In2Ge3S3Te3 (R3m)

This crystal was built from Sc2Ge3S3Te3 (R3m; itself made from Ge3Sb2Te6 by substitution) by replacing Sc by In.

Our DFT code relaxed the cell in r2SCAN+rVV10, with our DFT code's soft PAW datasets, plane waves to 500 eV, Gaussian smearing of 0.1 eV. A copy was also relaxed with rVV10 (our DFT code).

Computing times, on virtual CPUs of a shared AMD EPYC server
Method | k-points | One run
r2SCAN+rVV10 (our DFT code) | 9×9×9 | 2.2 min on 2 CPUs
r2SCAN+rVV10 (VASP) | 9×9×9 | not given
rVV10 (our DFT code) | 9×9×9 | 2.4 min on 1 CPU
r2SCAN+SOC (our DFT code) | 9×9×9 | 2.1 min on 6 CPUs
HSE06 (our DFT code) | 9×9×9 | 2.2 min on 16 CPUs
HSE12s (our DFT code) | 5×5×5 | 61 s on 6 CPUs
One run is the wall time to compute the 11-atom cell from scratch, at fixed geometry with those k-points, plus any analysis of its bands, orbitals and charges, which differs between methods.

The formation energy's elemental references include the S8 molecule. The density of states is a broadened average over interpolated bands, and can be 20% or more from the value at the Fermi level itself.

The crystal is trigonal (R3m). Its primitive cell in POSCAR format:
In2Ge3S3Te3
1.0
-3.9872 0 0
1.9936 -3.453 0
1.9936 1.151 20.027
S In Ge Te
3 2 3 3
Direct
0.5476 0.2738 0.8214
0.2067 0.1034 0.3101
0.9902 0.9951 0.9853
0.8404 0.9202 0.7606
0.3749 0.1875 0.5624
0.9107 0.4554 0.3661
0.4689 0.7345 0.2034
0.2874 0.6437 0.931
0.1062 0.5531 0.6594
0.6515 0.8257 0.4772
0.7534 0.3767 0.13

Formation energy (eV/atom): r2SCAN+rVV10 gives −0.275, rVV10 gives −0.280
Volume per atom (Å³): r2SCAN+rVV10 gives 25.07, rVV10 gives 26.55
Density of states within 0.4 eV of E_F (states/eV per atom): r2SCAN+rVV10 gives 0.20, rVV10 gives 0.26

It has no band gap in r2SCAN+rVV10. It has none in HSE06 either.